Relaxed structures: W4Mo5

In W4Mo5, one W atom in 12 was replaced by Cr or Re. All runs used one cell of 27 atoms, in which the atoms and the lattice relaxed.

W4Mo5 (I4/mmm), relaxed in HSE03:
{"group": "I4/mmm", "cell": {"a": 9.448, "c": 3.148}, "sites": [["Mo", "2a", 0, 0, 0], ["Mo", "8i", 0, 0.3338, 0], ["W", "8h", 0.1664, 0.1664, 0.5]]}

Cr substituting for W in W4Mo5 (I4/mmm), 1 in 12, relaxed in r2SCAN:
{"group": "Fmm2", "cell": {"a": 9.44, "b": 13.364, "c": 13.355}, "sites": [["Cr", "4a", 0, 0, 0.0008], ["Mo", "4a", 0, 0, 0.3329], ["Mo", "8c", 0, 0.1661, 0.1659], ["Mo", "8c", 0, 0.167, 0.5], ["Mo", "8d", 0.1652, 0, 0.8348], ["Mo", "16e", 0.1651, 0.1651, 0], ["Mo", "16e", 0.1671, 0.1665, 0.6664], ["W", "4a", 0, 0, 0.667], ["W", "8c", 0, 0.1659, 0.8341], ["W", "8d", 0.1649, 0, 0.165], ["W", "8d", 0.1682, 0, 0.4999], ["W", "16e", 0.167, 0.1665, 0.3335]]}

Cr substituting for W in W4Mo5 (I4/mmm), 1 in 12, relaxed in PBEsol:
{"group": "Fmm2", "cell": {"a": 9.387, "b": 13.287, "c": 13.278}, "sites": [["Cr", "4a", 0, 0, 0.0011], ["Mo", "4a", 0, 0, 0.3329], ["Mo", "8c", 0, 0.1661, 0.1658], ["Mo", "8c", 0, 0.167, 0.5001], ["Mo", "8d", 0.1653, 0, 0.8347], ["Mo", "16e", 0.1651, 0.1653, 0.0001], ["Mo", "16e", 0.1671, 0.1666, 0.6664], ["W", "4a", 0, 0, 0.6669], ["W", "8c", 0, 0.1659, 0.8342], ["W", "8d", 0.1649, 0, 0.165], ["W", "8d", 0.1682, 0, 0.4999], ["W", "16e", 0.167, 0.1665, 0.3335]]}

Cr substituting for W in W4Mo5 (I4/mmm), 1 in 12, relaxed in HSE06:
{"group": "Fmm2", "cell": {"a": 9.411, "b": 13.324, "c": 13.304}, "sites": [["Cr", "4a", 0, 0, 0.0006], ["Mo", "4a", 0, 0, 0.3328], ["Mo", "8c", 0, 0.1664, 0.1657], ["Mo", "8c", 0, 0.1673, 0.5003], ["Mo", "8d", 0.1649, 0, 0.8351], ["Mo", "16e", 0.1647, 0.1651, 0.0003], ["Mo", "16e", 0.1672, 0.1667, 0.6662], ["W", "4a", 0, 0, 0.6673], ["W", "8c", 0, 0.1656, 0.8341], ["W", "8d", 0.1644, 0, 0.1648], ["W", "8d", 0.1681, 0, 0.4996], ["W", "16e", 0.1671, 0.1662, 0.3335]]}

Re substituting for W in W4Mo5 (I4/mmm), 1 in 12, relaxed in r2SCAN:
{"group": "Fmm2", "cell": {"a": 9.463, "b": 13.392, "c": 13.387}, "sites": [["Mo", "4a", 0, 0, 0.3331], ["Mo", "8c", 0, 0.1664, 0.1664], ["Mo", "8c", 0, 0.1668, 0.5], ["Mo", "8d", 0.1662, 0, 0.8338], ["Mo", "16e", 0.1662, 0.1663, 0.9999], ["Mo", "16e", 0.1669, 0.1666, 0.6665], ["Re", "4a", 0, 0, 0.0009], ["W", "4a", 0, 0, 0.6668], ["W", "8c", 0, 0.1664, 0.8336], ["W", "8d", 0.1662, 0, 0.1661], ["W", "8d", 0.1672, 0, 0.5], ["W", "16e", 0.1669, 0.1666, 0.3334]]}

Re substituting for W in W4Mo5 (I4/mmm), 1 in 12, relaxed in PBEsol:
{"group": "Fmm2", "cell": {"a": 9.41, "b": 13.314, "c": 13.309}, "sites": [["Mo", "4a", 0, 0, 0.3331], ["Mo", "8c", 0, 0.1665, 0.1663], ["Mo", "8c", 0, 0.1669, 0.5], ["Mo", "8d", 0.1662, 0, 0.8338], ["Mo", "16e", 0.1663, 0.1664, 0], ["Mo", "16e", 0.1669, 0.1666, 0.6665], ["Re", "4a", 0, 0, 0.0009], ["W", "4a", 0, 0, 0.6668], ["W", "8c", 0, 0.1665, 0.8336], ["W", "8d", 0.1663, 0, 0.1661], ["W", "8d", 0.1672, 0, 0.5], ["W", "16e", 0.1669, 0.1666, 0.3334]]}

Re substituting for W in W4Mo5 (I4/mmm), 1 in 12, relaxed in HSE06:
{"group": "Fmm2", "cell": {"a": 9.434, "b": 13.349, "c": 13.344}, "sites": [["Mo", "4a", 0, 0, 0.3331], ["Mo", "8c", 0, 0.1666, 0.1661], ["Mo", "8c", 0, 0.1671, 0.5003], ["Mo", "8d", 0.1661, 0, 0.834], ["Mo", "16e", 0.1661, 0.1664, 0.0002], ["Mo", "16e", 0.1669, 0.1668, 0.6663], ["Re", "4a", 0, 0, 0.0006], ["W", "4a", 0, 0, 0.6671], ["W", "8c", 0, 0.1661, 0.8336], ["W", "8d", 0.166, 0, 0.1662], ["W", "8d", 0.1673, 0, 0.4997], ["W", "16e", 0.1669, 0.1663, 0.3334]]}

Re substituting for W in W4Mo5 (I4/mmm), 1 in 12, relaxed in HSE03:
{"group": "Fmm2", "cell": {"a": 9.435, "b": 13.353, "c": 13.347}, "sites": [["Mo", "4a", 0, 0, 0.3331], ["Mo", "8c", 0, 0.1666, 0.1661], ["Mo", "8c", 0, 0.1671, 0.5002], ["Mo", "8d", 0.1661, 0, 0.8339], ["Mo", "16e", 0.1661, 0.1664, 0.0002], ["Mo", "16e", 0.1669, 0.1668, 0.6663], ["Re", "4a", 0, 0, 0.0006], ["W", "4a", 0, 0, 0.6671], ["W", "8c", 0, 0.1662, 0.8336], ["W", "8d", 0.166, 0, 0.1662], ["W", "8d", 0.1672, 0, 0.4997], ["W", "16e", 0.1669, 0.1663, 0.3334]]}
